NaMnCl4 (Cmmm)

NaMnCl4 was built from NaMnF4 (Pmmn; itself made from LiVF4 by substitution) by replacing F by Cl.

PBEsol: plane-wave DFT (VASP), gave the structure

Computing times, on virtual CPUs of a shared server
Method | k-points | One run
PBEsol (VASP) | 7×7×10 | 3.8 min on 6 CPUs
One run is the wall time to compute the 6-atom cell from scratch, at fixed geometry with those k-points, plus any analysis of its bands, orbitals and charges, which differs between methods.

A machine-learned potential finds that this structure, once disturbed, distorts and gains at least 48 meV per atom. The density of states is a broadened average over interpolated bands, and can be 20% or more from the value at the Fermi level itself. PBEsol often misses the gap of magnetic compounds like this one. The formation energy's elemental references include antiferromagnetic fcc Mn. The spins were started parallel, and another order may lie lower.

{"space_group": "Cmmm (No. 65)", "abc_angstrom": [8.397, 8.893, 3.709], "angles": [90, 90, 90], "sites": [["Cl", "4j", 0, 0.1804, 0.5], ["Cl", "4g", 0.2657, 0, 0], ["Na", "2c", 0, 0.5, 0.5], ["Mn", "2a", 0, 0, 0]]}

Property | PBEsol
Formation energy (eV/atom) | −1.216
Spin moment per atom (μB) | 0.67
Volume per atom (Å³) | 23.09
Density of states at E_F (states/eV per atom) | 0.25

It has no band gap in PBEsol, and the states at the Fermi level are mainly Mn d and Cl p.